Relaxed structures: MgHg2ZnSe4

The Zn and Hg atoms of MgHg2ZnSe4 were arranged in different patterns on the sites that they share. All patterns used one cell of 16 atoms with 6 of these sites, and the atoms and the lattice relaxed.

MgHg2ZnSe4 (Fmm2), relaxed in PBEsol (VASP):
{"group": "Fmm2", "cell": {"a": 8.466, "b": 8.47, "c": 11.821}, "sites": [["Hg", "8b", 0.25, 0.25, 0.25], ["Mg", "4a", 0, 0, 0], ["Se", "8c", 0, 0.2408, 0.615], ["Se", "8d", 0.2408, 0, 0.385], ["Zn", "4a", 0, 0, 0.5]]}

MgHg2ZnSe4 (C2), relaxed in PBEsol (VASP):
{"group": "C2", "cell": {"a": 8.417, "b": 11.939, "c": 5.953, "beta": 134.98}, "sites": [["Hg", "2a", 0, 0.5002, 0], ["Hg", "2b", 0, 0.7503, 0.5], ["Mg", "2a", 0, 0.9998, 0], ["Se", "4c", 0.2282, 0.129, 0.9693], ["Se", "4c", 0.2405, 0.371, 0.5124], ["Zn", "2b", 0, 0.2497, 0.5]]}
